Relaxed structures: CoCuTe4

In CoCuTe4, every Cu atom was replaced by Cr, Ag or Au. Each began in the structure of CoCuTe4, and the atoms and the lattice relaxed within its symmetry.

CoCuTe4 (P21/c), relaxed in PBEsol (VASP):
{"group": "P2_1/c", "cell": {"a": 6.42, "b": 6.335, "c": 6.33, "beta": 91.74}, "sites": [["Co", "2c", 0, 0, 0.5], ["Cu", "2b", 0.5, 0, 0], ["Te", "4e", 0.1194, 0.6416, 0.6442], ["Te", "4e", 0.3582, 0.1234, 0.6232]]}

CoCuTe4 (P21/c), relaxed in PBE (SIESTA):
{"group": "P2_1/c", "cell": {"a": 6.598, "b": 6.494, "c": 6.504, "beta": 91.92}, "sites": [["Co", "2c", 0, 0, 0.5], ["Cu", "2b", 0.5, 0, 0], ["Te", "4e", 0.1173, 0.6409, 0.6439], ["Te", "4e", 0.3593, 0.1215, 0.6213]]}

CoAgTe4 (P21/c), relaxed in PBE (SIESTA):
{"group": "P2_1/c", "cell": {"a": 6.808, "b": 6.632, "c": 6.654, "beta": 91.94}, "sites": [["Ag", "2b", 0.5, 0, 0], ["Co", "2c", 0, 0, 0.5], ["Te", "4e", 0.1037, 0.6445, 0.6464], ["Te", "4e", 0.3513, 0.11, 0.6109]]}

CoAuTe4 (P21/c), relaxed in PBE (SIESTA):
{"group": "P2_1/c", "cell": {"a": 6.805, "b": 6.621, "c": 6.64, "beta": 92.43}, "sites": [["Au", "2b", 0.5, 0, 0], ["Co", "2c", 0, 0, 0.5], ["Te", "4e", 0.1048, 0.6458, 0.648], ["Te", "4e", 0.3493, 0.1129, 0.6137]]}

CoAuTe4 (P21/c), held on the lattice of CoCuTe4, relaxed in PBEsol (VASP):
{"group": "P2_1/c", "cell": {"a": 6.42, "b": 6.335, "c": 6.33, "beta": 91.75}, "sites": [["Au", "2b", 0.5, 0, 0], ["Co", "2c", 0, 0, 0.5], ["Te", "4e", 0.1112, 0.6477, 0.6498], ["Te", "4e", 0.3473, 0.1185, 0.6168]]}

CoAuTe4 (P21/c), held on the lattice of CoCuTe4, relaxed in PBE (SIESTA):
{"group": "P2_1/c", "cell": {"a": 6.599, "b": 6.495, "c": 6.504, "beta": 91.94}, "sites": [["Au", "2b", 0.5, 0, 0], ["Co", "2c", 0, 0, 0.5], ["Te", "4e", 0.1093, 0.6463, 0.6489], ["Te", "4e", 0.3487, 0.1156, 0.6145]]}
